Triclinic Cd2SnPbP3Bi from first principles

This crystal was built from Cd2Sn2P3Sb (C2) by replacing 50% of the Sn by Pb in an ordered pattern, then replacing Sb by Bi.

VASP relaxed the cell in r2SCAN, with PBE PAW potentials (P, Cd, Sn_d, Pb_d, Bi_d), a 450 eV cutoff, Gaussian smearing of 0.1 eV. That geometry also served for the hybrid HSE06 (VASP). A copy was also relaxed with PBEsol (VASP) and the machine-learned potential MACE-MPA-0.

Computing times, on virtual CPUs of a shared Intel Xeon server
Method | k-points | One run
r2SCAN (VASP) | 7×7×7 | not given
r2SCAN (GPAW) | 7×7×7 | 13 min on 8 CPUs
PBEsol (VASP) | 7×7×7 | not given
rMS-RPBEl (VASP) | 7×7×7 | not given
HSE06 (VASP) | 4×4×4 | not given
MACE-MPA-0 | n/a | under 1 s on 1 CPU
One run is the wall time to compute the 8-atom cell from scratch, at fixed geometry with those k-points, plus any analysis of its bands, orbitals and charges, which differs between methods.

Spin-orbit coupling is left out of the properties listed below, though the crystal holds Bi and Pb. The formation energy's elemental references include orthorhombic P. The density of states is a broadened average over interpolated bands, and can be 20% or more from the value at the Fermi level itself.

The crystal is triclinic (P1). Its primitive cell in POSCAR format:
Cd2SnPbP3Bi
1.0
6.8273 -3.0513 0.0203
6.8231 3.0416 -0.0045
-2.8015 -0.0202 5.5628
P Cd Pb Sn Bi
3 2 1 1 1
Direct
0.2207 0.7739 0.5068
0.9777 0.5331 0.7472
0.4617 0.0391 0.2606
0.1489 0.1418 0.8579
0.8592 0.8603 0.1508
0.5918 0.6573 0.3823
0.3317 0.4121 0.6116
0.7585 0.2322 0.9828

Property | Method and value
Band gap (eV) | r2SCAN gives 0.07, HSE06 gives 0.19, PBEsol gives 0.00
Formation energy (eV/atom) | r2SCAN gives −0.008, PBEsol gives 0.080, MACE-MPA-0 gives 0.052
Volume per atom (Å³) | r2SCAN gives 28.93, PBEsol gives 28.33, MACE-MPA-0 gives 29.85
Bulk modulus (GPa) | MACE-MPA-0 gives 35
Density of states at E_F (states/eV per atom) | PBEsol gives 0.05

The r2SCAN gap is so narrow that the bands may be crossed or inverted.

At 0 K, MACE-MPA-0 finds no imaginary vibration in a supercell of 64 atoms.